AgBSe2 (Cc)

The starting structure is a calculated one from the Alexandria database (agm003040035).

How was it computed?
r2SCAN: meta-GGA DFT (our DFT code), gave the structure
HSE06: hybrid DFT (our DFT code), relaxed for itself
PBEsol: plane-wave DFT (our DFT code), relaxed for itself
PET-MAD-S 1.6: machine-learned potential, relaxed for itself

Computing times, on virtual CPUs of a shared AMD EPYC server
Method | k-points | One run
r2SCAN (our DFT code) | 7×7×5 | 2.4 min on 1 CPU
r2SCAN (GPAW) | 7×7×5 | not given
PBEsol (our DFT code) | 7×7×5 | 78 s on 1 CPU
v2-sregTM (VASP) | 7×7×5 | not given
r2SCAN+D3(BJ) (GPAW) | 7×7×5 | not given
HSE06 (our DFT code) | 5×5×3 | 1.7 min on 2 CPUs
N12-SX (VASP) | 4×4×3 | not given
PET-MAD-S 1.6 | n/a | under 1 s on 1 CPU
One run is the wall time to compute the 8-atom cell from scratch, at fixed geometry with those k-points, plus any analysis of its bands, orbitals and charges, which differs between methods. Semilocal runs correct the energies, forces and stresses of HSE06 (our DFT code) for a coarse k-mesh, and a single run's time leaves them out.

The HSE06 k-mesh is coarse, which can put its gap about 0.05 eV off.

Where are the atoms?
The crystal is monoclinic (Cc). Its primitive cell in POSCAR format:
AgBSe2
1.0
2.2521 -7.4854 -0.1272
2.2521 7.4854 -0.1272
-1.8331 0 5.6338
B Se Ag
2 4 2
Direct
0.4271 0.3206 0.137
0.3206 0.4271 0.637
0.5664 0.2248 0.2741
0.2248 0.5664 0.7741
0.4392 0.3187 0.8031
0.3187 0.4392 0.3031
0.8145 0.22 0.0139
0.22 0.8145 0.5139

Ag has 4 Se at 2.62 to 2.85 Å; B has 3 Se at 1.93 to 1.99 Å.

What does the calculation predict?
Property | r2SCAN | HSE06 | PBEsol | PET-MAD-S 1.6
Band gap (eV) | 1.37 | 1.85 | 0.96 | n/a
Formation energy (eV/atom) | −0.110 | −0.135 | 0.002 | −0.141
Volume per atom (Å³) | 23.31 | 24.51 | 22.24 | 23.51
Mean static permittivity | n/a | n/a | 10.3 | n/a
Bulk modulus (GPa) | n/a | n/a | 26 | 33
Harmonic-mean electron mass (m_e) | 0.644 | n/a | 0.617 | n/a
Harmonic-mean hole mass (m_e) | 0.74 | n/a | 0.60 | n/a
Mean electronic permittivity | n/a | n/a | 8.18 | n/a
Shear modulus (GPa) | n/a | n/a | 12 | 12

In r2SCAN the gap is indirect; the valence edge is mainly Se p and Ag d.

What is known of its stability?
At 0 K, r2SCAN finds no imaginary vibration at the zone centre.